Relaxed structures: LaNi2Al5

In LaNi2Al5, every La atom was replaced by Sc, Nd, Gd or Lu. Each began in the structure of LaNi2Al5, and the atoms and the lattice relaxed within its symmetry.

LaNi2Al5 (Immm), relaxed in PBEsol (VASP):
{"group": "Immm", "cell": {"a": 3.991, "b": 6.995, "c": 9.612}, "sites": [["Al", "2d", 0, 0.5, 0], ["Al", "8l", 0, 0.1899, 0.3404], ["La", "2a", 0, 0, 0], ["Ni", "4j", 0, 0.5, 0.2364]]}

GdNi2Al5 (Immm), spin-polarized, relaxed in PBEsol (VASP):
{"group": "Immm", "cell": {"a": 3.899, "b": 7.037, "c": 9.4}, "sites": [["Al", "2d", 0, 0.5, 0], ["Al", "8l", 0, 0.19, 0.3427], ["Gd", "2a", 0, 0, 0], ["Ni", "4j", 0, 0.5, 0.2436]]}

ScNi2Al5 (Immm), held on the lattice of LaNi2Al5, relaxed in PBEsol (VASP):
{"group": "Immm", "cell": {"a": 3.991, "b": 6.995, "c": 9.612}, "sites": [["Al", "2d", 0, 0.5, 0], ["Al", "8l", 0, 0.1926, 0.3437], ["Ni", "4j", 0, 0.5, 0.241], ["Sc", "2a", 0, 0, 0]]}
